Relaxed structures: TaSiC2

In TaSiC2, every Ta atom was replaced by Ti or Nb. Each began in the structure of TaSiC2, and the atoms and the lattice relaxed within its symmetry.

TiSiC2 (P3m1), held on the lattice of TaSiC2, relaxed in PBEsol (VASP):
{"group": "P3m1", "cell": {"a": 3.204, "c": 16.408}, "sites": [["C", "1a", 0, 0, 0.3731], ["C", "1a", 0, 0, 0.8848], ["C", "1b", "1/3", "2/3", 0.1956], ["C", "1b", "1/3", "2/3", 0.5508], ["C", "1c", "2/3", "1/3", 0.0392], ["C", "1c", "2/3", "1/3", 0.7069], ["Si", "1a", 0, 0, 0.0014], ["Si", "1b", "1/3", "2/3", 0.6701], ["Si", "1c", "2/3", "1/3", 0.1597], ["Ti", "1a", 0, 0, 0.5008], ["Ti", "1b", "1/3", "2/3", 0.3265], ["Ti", "1c", "2/3", "1/3", 0.8373]]}
